Relaxed structures: PtSi

The amount of Rh in PtSi was varied, by putting it in place of one Pt atom in cells of 32, 16 and 8 atoms. In each cell the atoms and the lattice relaxed.

Rh substituting for Pt in PtSi (Pnma), 6.25% Rh, relaxed in r2SCAN:
32
Lattice="-5.5934 0 5.9651 5.5843 0 5.9565 -5.5888 7.1963 0.0043" pbc="T T T"
Si -3.788 4.499 0.494
Pt -5.634 6.29 1.155
Pt -2.828 2.701 1.837
Si -1.004 0.9 2.493
Si -4.598 2.702 3.476
Si 1.015 2.676 3.476
Si -4.574 6.319 3.48
Pt -2.772 0.9 4.147
Rh 2.812 0.9 4.136
Pt -2.758 4.517 4.139
Pt 0.035 0.9 4.803
Pt -5.555 4.516 4.807
Pt 0.034 4.479 4.803
Si -1.804 2.705 5.477
Si -7.393 6.29 5.481
Si -1.822 6.34 5.459
Si 1.843 0.9 6.406
Si -3.811 0.9 6.456
Si -3.792 4.497 6.455
Pt -5.638 2.705 7.116
Pt -0.028 2.685 7.121
Pt -5.617 6.311 7.125
Pt -2.828 2.69 7.786
Pt -8.417 6.305 7.79
Pt -2.833 6.295 7.798
Si -1.039 0.9 8.471
Si -6.583 4.504 8.457
Si -0.994 4.491 8.452
Si -4.602 6.294 9.436
Pt -2.763 4.478 10.1
Pt -0.003 0.9 10.76
Si -1.826 2.655 11.42

Rh substituting for Pt in PtSi (Pnma), 6.25% Rh, relaxed in PBEsol:
32
Lattice="-5.5494 0 5.9285 5.541 0 5.9205 -5.5452 7.2057 0.004" pbc="T T T"
Si -3.757 4.503 0.504
Pt -5.567 6.298 1.137
Pt -2.784 2.702 1.834
Si -0.992 0.901 2.463
Si -4.564 2.705 3.467
Si 1.007 2.677 3.47
Si -4.538 6.33 3.474
Pt -2.772 0.901 4.111
Rh 2.768 0.901 4.1
Pt -2.76 4.516 4.103
Pt 0.007 0.901 4.785
Pt -5.535 4.521 4.788
Pt 0.01 4.486 4.784
Si -1.792 2.707 5.432
Si -7.337 6.3 5.436
Si -1.809 6.345 5.409
Si -3.778 0.901 6.433
Si 1.828 0.901 6.377
Si -3.761 4.504 6.428
Pt -5.571 2.709 7.061
Pt -0.006 2.686 7.067
Pt -5.551 6.321 7.071
Pt -2.783 2.698 7.75
Pt -8.328 6.309 7.754
Pt -2.788 6.306 7.759
Si -1.029 0.901 8.411
Si -6.529 4.509 8.391
Si -0.984 4.498 8.387
Si -4.568 6.302 9.392
Pt -2.764 4.492 10.028
Pt -0.019 0.901 10.706
Si -1.813 2.662 11.334

Rh substituting for Pt in PtSi (Pnma), 6.25% Rh, relaxed in HSE06:
32
Lattice="-5.5684 0 5.936 5.5594 0 5.9275 -5.5639 7.1827 0.0042" pbc="T T T"
Si -3.768 4.49 0.498
Pt -5.605 6.277 1.14
Pt -2.81 2.695 1.836
Si -0.996 0.898 2.472
Si -4.579 2.697 3.467
Si 1.008 2.669 3.465
Si -4.556 6.309 3.469
Pt -2.764 0.898 4.116
Rh 2.793 0.898 4.11
Pt -2.753 4.506 4.108
Pt 0.029 0.898 4.789
Pt -5.537 4.511 4.794
Pt 0.027 4.467 4.79
Si -1.8 2.699 5.445
Si -7.364 6.279 5.449
Si -1.816 6.327 5.422
Si -3.792 0.898 6.432
Si 1.839 0.898 6.379
Si -3.772 4.489 6.43
Pt -5.609 2.702 7.072
Pt -0.021 2.676 7.079
Pt -5.585 6.302 7.083
Pt -2.809 2.686 7.757
Pt -8.373 6.292 7.761
Pt -2.815 6.283 7.768
Si -1.035 0.898 8.429
Si -6.55 4.497 8.409
Si -0.986 4.481 8.405
Si -4.584 6.281 9.399
Pt -2.757 4.472 10.04
Pt -0.007 0.898 10.72
Si -1.821 2.651 11.353

Rh substituting for Pt in PtSi (Pnma), 12.5% Rh, relaxed in r2SCAN:
16
Lattice="-5.5626 -3.5781 0.0076 5.5626 -3.5781 -0.0076 -0.0082 3.5781 5.98" pbc="T T T"
Si 1.833 -2.684 0.439
Si -3.781 -2.684 0.499
Pt -0.031 -4.462 1.162
Pt -0.031 -0.905 1.162
Pt -2.807 -0.897 1.84
Pt 2.755 -0.892 1.832
Si -1.027 -2.684 2.529
Si 4.57 -2.684 2.493
Si -4.554 -0.912 3.494
Si 1.009 -0.877 3.487
Rh -2.772 -2.684 4.155
Pt 2.808 -2.684 4.157
Pt 0.006 -2.684 4.81
Pt 0.022 0.895 4.819
Si -1.814 -0.934 5.484
Si 3.749 -0.855 5.476

Rh substituting for Pt in PtSi (Pnma), 12.5% Rh, relaxed in PBEsol:
16
Lattice="-5.5336 -3.573 0.0074 5.5336 -3.573 -0.0074 -0.0079 3.573 5.948" pbc="T T T"
Si 1.82 -2.68 0.446
Si -3.759 -2.68 0.506
Pt -0.012 -4.453 1.146
Pt -0.012 -0.906 1.146
Pt -2.773 -0.894 1.839
Pt 2.76 -0.892 1.831
Si -1.019 -2.68 2.509
Si 4.549 -2.68 2.468
Si -4.53 -0.913 3.486
Si 1.004 -0.873 3.479
Rh -2.777 -2.68 4.124
Pt 2.774 -2.68 4.123
Pt -0.009 -2.68 4.795
Pt -0.003 0.893 4.803
Si -1.805 -0.932 5.444
Si 3.728 -0.854 5.436

Rh substituting for Pt in PtSi (Pnma), 12.5% Rh, relaxed in HSE06:
16
Lattice="-5.5425 -3.5672 0.0071 5.5425 -3.5672 -0.0071 -0.0076 3.5672 5.9529" pbc="T T T"
Si 1.827 -2.675 0.44
Si -3.762 -2.675 0.502
Pt -0.027 -4.447 1.15
Pt -0.027 -0.904 1.15
Pt -2.793 -0.893 1.838
Pt 2.75 -0.891 1.831
Si -1.023 -2.675 2.519
Si 4.557 -2.675 2.475
Si -4.538 -0.911 3.484
Si 1.004 -0.873 3.477
Rh -2.767 -2.675 4.13
Pt 2.794 -2.675 4.127
Pt 0.006 -2.675 4.8
Pt 0.014 0.892 4.806
Si 3.733 -0.851 5.444
Si -1.809 -0.933 5.451

Rh substituting for Pt in PtSi (Pnma), 25% Rh, relaxed in r2SCAN:
8
Lattice="0 -3.5566 0 -5.5099 0 0.0133 0.0145 0 -5.9982" pbc="T T T"
Si -3.688 -2.667 -5.544
Pt -0.015 -0.889 -4.829
Pt -2.762 -0.889 -4.146
Si -1.002 -2.667 -3.459
Si -4.475 -0.889 -2.476
Rh -2.739 -2.667 -1.816
Pt -5.499 -2.667 -1.163
Si -1.802 -0.889 -0.507

Rh substituting for Pt in PtSi (Pnma), 25% Rh, relaxed in PBEsol:
8
Lattice="0 -3.5542 0 -5.4806 0 0.0129 0.014 0 -5.965" pbc="T T T"
Si -3.669 -2.666 -5.505
Pt 0.001 -0.889 -4.812
Pt -2.732 -0.889 -4.116
Si -0.994 -2.666 -3.448
Si -4.451 -0.889 -2.45
Rh -2.741 -2.666 -1.816
Pt -0.007 -2.666 -1.158
Si -1.794 -0.889 -0.517

Rh substituting for Pt in PtSi (Pnma), 25% Rh, relaxed in r2SCAN+SOC:
8
Lattice="0 -3.5638 0 -5.5007 0 0.0131 0.0142 0 -5.9829" pbc="T T T"
Si -3.681 -2.673 -5.526
Pt -0.013 -0.891 -4.819
Pt -2.756 -0.891 -4.135
Si -0.999 -2.673 -3.454
Si -4.471 -0.891 -2.467
Rh -2.735 -2.673 -1.813
Pt -5.491 -2.673 -1.158
Si -1.799 -0.891 -0.508

Rh substituting for Pt in PtSi (Pnma), 25% Rh, relaxed in HSE06:
8
Lattice="0 -3.5536 0 -5.4813 0 0.0127 0.0139 0 -5.9626" pbc="T T T"
Si -3.664 -2.665 -5.507
Pt -0.011 -0.888 -4.809
Pt -2.744 -0.888 -4.114
Si -0.996 -2.665 -3.442
Si -4.453 -0.888 -2.453
Rh -2.729 -2.665 -1.812
Pt -5.475 -2.665 -1.147
Si -1.797 -0.888 -0.516
